Hg3Mg3ZnSe7 (R3)

This crystal was built from Cd3Zn4Se7 (R3; itself made from ZnSe by substitution) by replacing Cd by Hg, then replacing 75% of the Zn by Mg in an ordered pattern.

Method
Structure relaxed by HSE06 in our DFT code. Relaxed separately: r2SCAN (our DFT code) and the machine-learned potential PET-OMat-S.

Computing times, on virtual CPUs of a shared Intel Xeon server
Method | k-points | One run
HSE06 (our DFT code) | 2×2×2 | 82 s on 2 CPUs
r2SCAN (our DFT code) | 4×4×4 | 3.3 min on 1 CPU
DD-r2SCANH (VASP) | 2×2×2 | not given
PET-OMat-S | n/a | under 1 s on 1 CPU
One run is the wall time to compute the 14-atom cell from scratch, at fixed geometry with those k-points, plus any analysis of its bands, orbitals and charges, which differs between methods. One run of DD-r2SCANH (VASP) leaves out the run for its permittivity. Semilocal runs correct the energies, forces and stresses of HSE06 (our DFT code) for a coarse k-mesh, and a single run's time leaves them out.

Spin-orbit coupling is left out of the properties listed below, though the crystal holds Hg. The HSE06 k-mesh is coarse, which can put its gap about 0.05 eV off.

Structure
The crystal is trigonal (R3). Its primitive cell in POSCAR format:
Hg3Mg3ZnSe7
1.0
5.6205 3.245 3.4695
-5.6205 3.245 3.4695
0 -6.4899 3.4695
Mg Zn Se Hg
3 1 7 3
Direct
0.4259 0.5649 0.8546
0.8546 0.4259 0.5649
0.5649 0.8546 0.4259
0.2898 0.2898 0.2898
0.4664 0.882 0.7473
0.179 0.3306 0.5924
0.882 0.7473 0.4664
0.5924 0.179 0.3306
0.3306 0.5924 0.179
0.0518 0.0518 0.0518
0.7473 0.4664 0.882
0.7138 0.1449 0.0065
0.1449 0.0065 0.7138
0.0065 0.7138 0.1449

Stability
At 0 K, HSE06 finds no imaginary vibration at the zone centre.

Properties
Property | HSE06 | r2SCAN | PET-OMat-S
Band gap (eV) | 1.65 | 1.19 | n/a
Formation energy (eV/atom) | −0.857 | −0.847 | −0.708
Volume per atom (Å³) | 27.12 | 27.03 | 27.97
Bulk modulus (GPa) | n/a | n/a | 45

In HSE06 the gap is direct. Local-orbital PBEsol in the program CP2K disagrees on the band gap, giving 0.61 eV. SOGGA typically makes a semiconductor's gap 1.2 eV too narrow. SOGGA in the program VASP disagrees on the band gap, giving 0.67 eV.